Computed properties of W6Nb5MoPt4 (I-42m)

W6Nb5MoPt4 was built from W3Mo3Pt2 (P-4m2; itself made from Mo3Pt by substitution) by replacing 83.3% of the Mo by Nb in an ordered pattern.

The geometry is from PBEsol (Quantum ESPRESSO, 50 Ry cutoff) under symmetry constraints. Values from the machine-learned potential PET-OMAD-S follow a separate relaxation.

Computing times, on virtual CPUs of a shared Intel Xeon server
Method | k-points | One run
PBEsol (Quantum ESPRESSO) | 6×6×6 | 6.9 min on 16 CPUs
r2SCAN (VASP) | 6×6×6 | not given
PET-OMAD-S | n/a | under 1 s on 1 CPU
One run is the wall time to compute the 16-atom cell from scratch, at fixed geometry with those k-points, plus any analysis of its bands, orbitals and charges, which differs between methods.

The density of states is a broadened average over interpolated bands, and can be 20% or more from the value at the Fermi level itself.

Property | Method and value
Formation energy (eV/atom) | PBEsol gives −0.108, PET-OMAD-S gives −0.107
Volume per atom (Å³) | PBEsol gives 15.92, PET-OMAD-S gives 15.99
Bulk modulus (GPa) | PET-OMAD-S gives 252
Density of states within 0.4 eV of E_F (states/eV per atom) | PBEsol gives 1.00

It has no band gap in PBEsol, and the states at the Fermi level are mainly W d and Nb d.

At 0 K, PET-OMAD-S finds no imaginary vibration in a supercell of 64 atoms. Its PBEsol energy of mixing from W3Mo3Pt2 and W3Nb3Pt2 in the P-4m2 structure is +3 meV/atom.

data_W6Nb5MoPt4
_symmetry_space_group_name_H-M 'I-42m'
_symmetry_Int_Tables_number 121
_cell_length_a 5.71
_cell_length_b 5.71
_cell_length_c 15.623
_cell_angle_alpha 90
_cell_angle_beta 90
_cell_angle_gamma 90
loop_
_atom_site_label
_atom_site_fract_x
_atom_site_fract_y
_atom_site_fract_z
Nb1 0.2542 0.2542 0.126
Nb2 0 0 0
Mo1 0 0 0.5
W1 0 0 0.2487
W2 0.2488 0.2488 0.3732
Pt1 0 0.5 0.25
Pt2 0 0.5 0